Relaxed structures: Sc3Zn4Si4

A uniaxial stress strained Sc3Zn4Si4 along [010]. Positive strain is tensile. The atoms and the rest of the lattice relaxed, so that the only stress is the imposed one.

Sc3Zn4Si4 (Immm), -1.2% uniaxial strain along [010], relaxed in r2SCAN (VASP):
{"group": "Immm", "cell": {"a": 3.993, "b": 6.469, "c": 13.786}, "sites": [["Sc", "2a", 0, 0, 0], ["Sc", "4j", 0, 0.5, 0.1215], ["Si", "4h", 0, 0.1836, 0.5], ["Si", "4i", 0, 0, 0.2175], ["Zn", "8l", 0, 0.3066, 0.3371]]}

Sc3Zn4Si4 (Immm), -1.2% uniaxial strain along [010], relaxed in PBEsol (VASP):
{"group": "Immm", "cell": {"a": 3.961, "b": 6.424, "c": 13.695}, "sites": [["Sc", "2a", 0, 0, 0], ["Sc", "4j", 0, 0.5, 0.1217], ["Si", "4h", 0, 0.184, 0.5], ["Si", "4i", 0, 0, 0.2182], ["Zn", "8l", 0, 0.3064, 0.3369]]}

Sc3Zn4Si4 (Immm), -2.4% uniaxial strain along [010], relaxed in r2SCAN (VASP):
{"group": "Immm", "cell": {"a": 4.018, "b": 6.39, "c": 13.796}, "sites": [["Sc", "2a", 0, 0, 0], ["Sc", "4j", 0, 0.5, 0.1213], ["Si", "4h", 0, 0.1852, 0.5], ["Si", "4i", 0, 0, 0.2164], ["Zn", "8l", 0, 0.3054, 0.3364]]}

Sc3Zn4Si4 (Immm), -2.4% uniaxial strain along [010], relaxed in PBEsol (VASP):
{"group": "Immm", "cell": {"a": 3.988, "b": 6.346, "c": 13.711}, "sites": [["Sc", "2a", 0, 0, 0], ["Sc", "4j", 0, 0.5, 0.1215], ["Si", "4h", 0, 0.1856, 0.5], ["Si", "4i", 0, 0, 0.2169], ["Zn", "8l", 0, 0.3052, 0.3364]]}

Sc3Zn4Si4 (Immm), -3.6% uniaxial strain along [010], relaxed in r2SCAN (VASP):
{"group": "Immm", "cell": {"a": 4.047, "b": 6.312, "c": 13.802}, "sites": [["Sc", "2a", 0, 0, 0], ["Sc", "4j", 0, 0.5, 0.121], ["Si", "4h", 0, 0.1869, 0.5], ["Si", "4i", 0, 0, 0.2151], ["Zn", "8l", 0, 0.304, 0.3354]]}

Sc3Zn4Si4 (Immm), -3.6% uniaxial strain along [010], relaxed in PBEsol (VASP):
{"group": "Immm", "cell": {"a": 4.016, "b": 6.268, "c": 13.724}, "sites": [["Sc", "2a", 0, 0, 0], ["Sc", "4j", 0, 0.5, 0.1213], ["Si", "4h", 0, 0.1872, 0.5], ["Si", "4i", 0, 0, 0.2154], ["Zn", "8l", 0, 0.3038, 0.3357]]}

Sc3Zn4Si4 (Immm), -3.6% uniaxial strain along [010], other dimensions held, relaxed in r2SCAN (VASP):
{"group": "Immm", "cell": {"a": 3.969, "b": 6.312, "c": 13.775}, "sites": [["Sc", "2a", 0, 0, 0], ["Sc", "4j", 0, 0.5, 0.1216], ["Si", "4h", 0, 0.1858, 0.5], ["Si", "4i", 0, 0, 0.2167], ["Zn", "8l", 0, 0.3051, 0.3368]]}

Sc3Zn4Si4 (Immm), -3.6% uniaxial strain along [010], other dimensions held, relaxed in PBEsol (VASP):
{"group": "Immm", "cell": {"a": 3.94, "b": 6.268, "c": 13.682}, "sites": [["Sc", "2a", 0, 0, 0], ["Sc", "4j", 0, 0.5, 0.1217], ["Si", "4h", 0, 0.1863, 0.5], ["Si", "4i", 0, 0, 0.2171], ["Zn", "8l", 0, 0.3047, 0.3367]]}
